Orthorhombic MgCd2HgSe4 from first principles

The starting structure is that of CdSe (F-43m), with 1/4 of the Cd replaced by Hg and 1/4 of the Cd replaced by Mg in one ordered arrangement.

How was it computed?
VASP relaxed the cell in PBE, with PBE PAW potentials (Mg, Se, Cd, Hg), a 450 eV cutoff, Gaussian smearing of 0.02 eV. That geometry also served for the hybrid HSE06@PBE (GPAW). A copy was also relaxed with the machine-learned potential MACE-MPA-0.

Computing times, on virtual CPUs of a shared server
Method | k-points | One run
PBE (VASP) | 6×3×4 | not given
GLLB-SC (GPAW) | 6×3×4 | 2 min on 2 CPUs
HSE06@PBE (GPAW) | 3×2×2 | 75 s on 2 CPUs
MACE-MPA-0 | n/a | under 1 s on 1 CPU
One run is the wall time to compute the 8-atom cell from scratch, at fixed geometry with those k-points, plus any analysis of its bands, orbitals and charges, which differs between methods.

Spin-orbit coupling is left out of the properties listed below, though the crystal holds Hg.

Where are the atoms?
data_MgCd2HgSe4
_symmetry_space_group_name_H-M 'Pmm2'
_symmetry_Int_Tables_number 25
_cell_length_a 4.37
_cell_length_b 8.704
_cell_length_c 6.159
_cell_angle_alpha 90
_cell_angle_beta 90
_cell_angle_gamma 90
loop_
_atom_site_label
_atom_site_fract_x
_atom_site_fract_y
_atom_site_fract_z
Mg1 0.5 0.5 0.5033
Se1 0 0 0.7572
Se2 0 0.5 0.7338
Se3 0.5 0.2589 0.2534
Cd1 0 0.2553 0.0004
Hg1 0.5 0 0.4982

What does the calculation predict?
Property | Method and value
Band gap (eV) | PBE gives 0.46, HSE06@PBE gives 1.24
Formation energy (eV/atom) | PBE gives −0.669, MACE-MPA-0 gives −0.682
Volume per atom (Å³) | PBE gives 29.28, MACE-MPA-0 gives 29.66
Bulk modulus (GPa) | PBE gives 44, MACE-MPA-0 gives 40

In PBE the gap is direct; the valence edge is mainly Se p; the conduction edge is mainly Se s, Cd s and Hg s.

What is known of its stability?
At 0 K, PBE finds no imaginary vibration at the zone centre.